Relaxed structures: Nb5Te4

In Nb5Te4, one Nb atom in 25 (12-fold site) was replaced by Zn, Ga or Re. All runs used one cell of 45 atoms, in which the atoms and the lattice relaxed.

Nb5Te4 (I4/m), relaxed in r2SCAN+D3(BJ)-ATM (doubtful: the cells may differ in a second way, such as a distortion that only some of them made, so their differences needn't come from the stated change):
{"group": "I4/m", "cell": {"a": 10.333, "c": 3.678}, "sites": [["Nb", "2a", 0, 0, 0], ["Nb", "8h", 0.12, 0.1883, 0.5], ["Te", "8h", 0.0607, 0.7148, 0]]}

Nb5Te4 (I4/m), relaxed in HISS (doubtful: the cells may differ in a second way, such as a distortion that only some of them made, so their differences needn't come from the stated change):
{"group": "I4/m", "cell": {"a": 10.315, "c": 3.616}, "sites": [["Nb", "2a", 0, 0, 0], ["Nb", "8h", 0.1219, 0.1915, 0.5], ["Te", "8h", 0.0602, 0.7156, 0]]}

Zn substituting for Nb (12-fold site) in Nb5Te4 (I4/m), 1 in 25, relaxed in r2SCAN (doubtful: the cells may differ in a second way, such as a distortion that only some of them made, so their differences needn't come from the stated change):
{"group": "I4/m", "cell": {"a": 10.363, "c": 19.919}, "sites": [["Nb", "4e", 0, 0, 0.1911], ["Nb", "4e", 0, 0, 0.4023], ["Nb", "8h", 0.0952, 0.1742, 0.5], ["Nb", "16i", 0.094, 0.1653, 0.2988], ["Nb", "16i", 0.1014, 0.1663, 0.0869], ["Te", "8h", 0.0707, 0.6972, 0], ["Te", "16i", 0.0705, 0.727, 0.195], ["Te", "16i", 0.0756, 0.7236, 0.3991], ["Zn", "2a", 0, 0, 0]]}

Zn substituting for Nb (12-fold site) in Nb5Te4 (I4/m), 1 in 25, relaxed in PBEsol (doubtful: it relaxed to a cell whose proportions differ from the given one's by over 8%):
{"group": "I4/m", "cell": {"a": 10.265, "c": 18.102}, "sites": [["Nb", "4e", 0, 0, 0.199], ["Nb", "4e", 0, 0, 0.4007], ["Nb", "8h", 0.1217, 0.1889, 0.5], ["Nb", "16i", 0.1215, 0.1898, 0.3026], ["Nb", "16i", 0.1241, 0.1861, 0.0923], ["Te", "8h", 0.058, 0.6984, 0], ["Te", "16i", 0.0572, 0.7194, 0.1987], ["Te", "16i", 0.0614, 0.7121, 0.3997], ["Zn", "2a", 0, 0, 0]]}

Zn substituting for Nb (12-fold site) in Nb5Te4 (I4/m), 1 in 25, relaxed in r2SCAN+D3(BJ)-ATM (doubtful: the cells may differ in a second way, such as a distortion that only some of them made, so their differences needn't come from the stated change):
{"group": "I4/m", "cell": {"a": 10.27, "c": 19.737}, "sites": [["Nb", "4e", 0, 0, 0.1911], ["Nb", "4e", 0, 0, 0.4052], ["Nb", "8h", 0.1011, 0.1798, 0.5], ["Nb", "16i", 0.096, 0.1661, 0.2999], ["Nb", "16i", 0.106, 0.167, 0.0869], ["Te", "8h", 0.0647, 0.6941, 0], ["Te", "16i", 0.0687, 0.7246, 0.1954], ["Te", "16i", 0.0737, 0.7207, 0.3997], ["Zn", "2a", 0, 0, 0]]}

Zn substituting for Nb (12-fold site) in Nb5Te4 (I4/m), 1 in 25, relaxed in HSE06 (doubtful: the cells may differ in a second way, such as a distortion that only some of them made, so their differences needn't come from the stated change):
{"group": "I4/m", "cell": {"a": 10.275, "c": 19.745}, "sites": [["Nb", "4e", 0, 0, 0.1902], ["Nb", "4e", 0, 0, 0.4042], ["Nb", "8h", 0.0984, 0.1774, 0.5], ["Nb", "16i", 0.0943, 0.1648, 0.2994], ["Nb", "16i", 0.1041, 0.1664, 0.0866], ["Te", "8h", 0.0667, 0.6946, 0], ["Te", "16i", 0.0691, 0.7268, 0.1949], ["Te", "16i", 0.0741, 0.723, 0.3996], ["Zn", "2a", 0, 0, 0]]}

Zn substituting for Nb (12-fold site) in Nb5Te4 (I4/m), 1 in 25, relaxed in HISS (doubtful: the cells may differ in a second way, such as a distortion that only some of them made, so their differences needn't come from the stated change):
{"group": "I4/m", "cell": {"a": 10.253, "c": 19.848}, "sites": [["Nb", "4e", 0, 0, 0.1895], ["Nb", "4e", 0, 0, 0.4043], ["Nb", "8h", 0.0979, 0.1763, 0.5], ["Nb", "16i", 0.0933, 0.1641, 0.2992], ["Nb", "16i", 0.1027, 0.1658, 0.0867], ["Te", "8h", 0.0672, 0.6953, 0], ["Te", "16i", 0.0696, 0.7274, 0.1949], ["Te", "16i", 0.0743, 0.7238, 0.3996], ["Zn", "2a", 0, 0, 0]]}

Ga substituting for Nb (12-fold site) in Nb5Te4 (I4/m), 1 in 25, relaxed in r2SCAN (doubtful: the cells may differ in a second way, such as a distortion that only some of them made, so their differences needn't come from the stated change):
{"group": "I4/m", "cell": {"a": 10.409, "c": 19.898}, "sites": [["Ga", "2a", 0, 0, 0], ["Nb", "4e", 0, 0, 0.1896], ["Nb", "4e", 0, 0, 0.3999], ["Nb", "8h", 0.0902, 0.171, 0.5], ["Nb", "16i", 0.0931, 0.1651, 0.2976], ["Nb", "16i", 0.1006, 0.1664, 0.0858], ["Te", "8h", 0.0733, 0.6948, 0], ["Te", "16i", 0.0715, 0.7279, 0.194], ["Te", "16i", 0.0771, 0.7256, 0.3984]]}

Ga substituting for Nb (12-fold site) in Nb5Te4 (I4/m), 1 in 25, relaxed in PBEsol (doubtful: the cells may differ in a second way, such as a distortion that only some of them made, so their differences needn't come from the stated change):
{"group": "I4/m", "cell": {"a": 10.261, "c": 18.166}, "sites": [["Ga", "2a", 0, 0, 0], ["Nb", "4e", 0, 0, 0.2013], ["Nb", "4e", 0, 0, 0.4003], ["Nb", "8h", 0.1204, 0.1876, 0.5], ["Nb", "16i", 0.1203, 0.1893, 0.3026], ["Nb", "16i", 0.1241, 0.182, 0.0887], ["Te", "8h", 0.0561, 0.6903, 0], ["Te", "16i", 0.0572, 0.721, 0.1981], ["Te", "16i", 0.0634, 0.7127, 0.3994]]}

Ga substituting for Nb (12-fold site) in Nb5Te4 (I4/m), 1 in 25, relaxed in r2SCAN+D3(BJ)-ATM (doubtful: the cells may differ in a second way, such as a distortion that only some of them made, so their differences needn't come from the stated change):
{"group": "I4/m", "cell": {"a": 10.311, "c": 19.784}, "sites": [["Ga", "2a", 0, 0, 0], ["Nb", "4e", 0, 0, 0.1897], ["Nb", "4e", 0, 0, 0.4005], ["Nb", "8h", 0.0939, 0.1728, 0.5], ["Nb", "16i", 0.0954, 0.1661, 0.2977], ["Nb", "16i", 0.104, 0.1671, 0.0857], ["Te", "8h", 0.0689, 0.6915, 0], ["Te", "16i", 0.0695, 0.7253, 0.1941], ["Te", "16i", 0.075, 0.7231, 0.3985]]}

Ga substituting for Nb (12-fold site) in Nb5Te4 (I4/m), 1 in 25, relaxed in HSE06 (doubtful: the cells may differ in a second way, such as a distortion that only some of them made, so their differences needn't come from the stated change):
{"group": "I4/m", "cell": {"a": 10.332, "c": 19.773}, "sites": [["Ga", "2a", 0, 0, 0], ["Nb", "4e", 0, 0, 0.189], ["Nb", "4e", 0, 0, 0.4002], ["Nb", "8h", 0.0916, 0.1713, 0.5], ["Nb", "16i", 0.0933, 0.1647, 0.2977], ["Nb", "16i", 0.1016, 0.1665, 0.0856], ["Te", "8h", 0.0714, 0.6931, 0], ["Te", "16i", 0.0703, 0.7278, 0.1938], ["Te", "16i", 0.0759, 0.7251, 0.3986]]}

Ga substituting for Nb (12-fold site) in Nb5Te4 (I4/m), 1 in 25, relaxed in HISS (doubtful: the cells may differ in a second way, such as a distortion that only some of them made, so their differences needn't come from the stated change):
{"group": "I4/m", "cell": {"a": 10.33, "c": 19.799}, "sites": [["Ga", "2a", 0, 0, 0], ["Nb", "4e", 0, 0, 0.1879], ["Nb", "4e", 0, 0, 0.3998], ["Nb", "8h", 0.0902, 0.1705, 0.5], ["Nb", "16i", 0.0921, 0.1643, 0.2976], ["Nb", "16i", 0.1001, 0.1658, 0.0852], ["Te", "8h", 0.0726, 0.6934, 0], ["Te", "16i", 0.0708, 0.7287, 0.1938], ["Te", "16i", 0.0768, 0.7266, 0.3985]]}

Re substituting for Nb (12-fold site) in Nb5Te4 (I4/m), 1 in 25, relaxed in r2SCAN (doubtful: the cells may differ in a second way, such as a distortion that only some of them made, so their differences needn't come from the stated change):
{"group": "I4/m", "cell": {"a": 10.361, "c": 19.545}, "sites": [["Nb", "4e", 0, 0, 0.1869], ["Nb", "4e", 0, 0, 0.4105], ["Nb", "8h", 0.1104, 0.1889, 0.5], ["Nb", "16i", 0.0947, 0.1639, 0.3018], ["Nb", "16i", 0.1104, 0.1721, 0.0863], ["Re", "2a", 0, 0, 0], ["Te", "8h", 0.0607, 0.6949, 0], ["Te", "16i", 0.0696, 0.7264, 0.1957], ["Te", "16i", 0.0715, 0.721, 0.4011]]}

Re substituting for Nb (12-fold site) in Nb5Te4 (I4/m), 1 in 25, relaxed in PBEsol (doubtful: the cells may differ in a second way, such as a distortion that only some of them made, so their differences needn't come from the stated change):
{"group": "I4/m", "cell": {"a": 10.194, "c": 18.855}, "sites": [["Nb", "4e", 0, 0, 0.1897], ["Nb", "4e", 0, 0, 0.4094], ["Nb", "8h", 0.1207, 0.1895, 0.5], ["Nb", "16i", 0.1047, 0.1715, 0.3032], ["Nb", "16i", 0.1178, 0.1773, 0.0871], ["Re", "2a", 0, 0, 0], ["Te", "8h", 0.0556, 0.6903, 0], ["Te", "16i", 0.0635, 0.7217, 0.1966], ["Te", "16i", 0.0651, 0.7139, 0.4007]]}

Re substituting for Nb (12-fold site) in Nb5Te4 (I4/m), 1 in 25, relaxed in r2SCAN+D3(BJ)-ATM (doubtful: the cells may differ in a second way, such as a distortion that only some of them made, so their differences needn't come from the stated change):
{"group": "I4/m", "cell": {"a": 10.288, "c": 19.381}, "sites": [["Nb", "4e", 0, 0, 0.1869], ["Nb", "4e", 0, 0, 0.4107], ["Nb", "8h", 0.1141, 0.19, 0.5], ["Nb", "16i", 0.097, 0.1651, 0.302], ["Nb", "16i", 0.1131, 0.1735, 0.0863], ["Re", "2a", 0, 0, 0], ["Te", "8h", 0.0581, 0.6928, 0], ["Te", "16i", 0.0677, 0.7241, 0.1958], ["Te", "16i", 0.0694, 0.7188, 0.401]]}

Re substituting for Nb (12-fold site) in Nb5Te4 (I4/m), 1 in 25, relaxed in HSE06 (doubtful: the cells may differ in a second way, such as a distortion that only some of them made, so their differences needn't come from the stated change):
{"group": "I4/m", "cell": {"a": 10.293, "c": 19.302}, "sites": [["Nb", "4e", 0, 0, 0.1827], ["Nb", "4e", 0, 0, 0.412], ["Nb", "8h", 0.1152, 0.1942, 0.5], ["Nb", "16i", 0.0952, 0.1627, 0.3025], ["Nb", "16i", 0.1138, 0.1746, 0.0855], ["Re", "2a", 0, 0, 0], ["Te", "8h", 0.057, 0.6935, 0], ["Te", "16i", 0.0671, 0.7261, 0.1953], ["Te", "16i", 0.0695, 0.7205, 0.4017]]}

Re substituting for Nb (12-fold site) in Nb5Te4 (I4/m), 1 in 25, relaxed in HISS (doubtful: the cells may differ in a second way, such as a distortion that only some of them made, so their differences needn't come from the stated change):
{"group": "I4/m", "cell": {"a": 10.3, "c": 19.29}, "sites": [["Nb", "4e", 0, 0, 0.1799], ["Nb", "4e", 0, 0, 0.4127], ["Nb", "8h", 0.1149, 0.1955, 0.5], ["Nb", "16i", 0.0937, 0.1616, 0.303], ["Nb", "16i", 0.1133, 0.1748, 0.085], ["Re", "2a", 0, 0, 0], ["Te", "8h", 0.0572, 0.6939, 0], ["Te", "16i", 0.0677, 0.7275, 0.1951], ["Te", "16i", 0.0704, 0.7215, 0.4021]]}
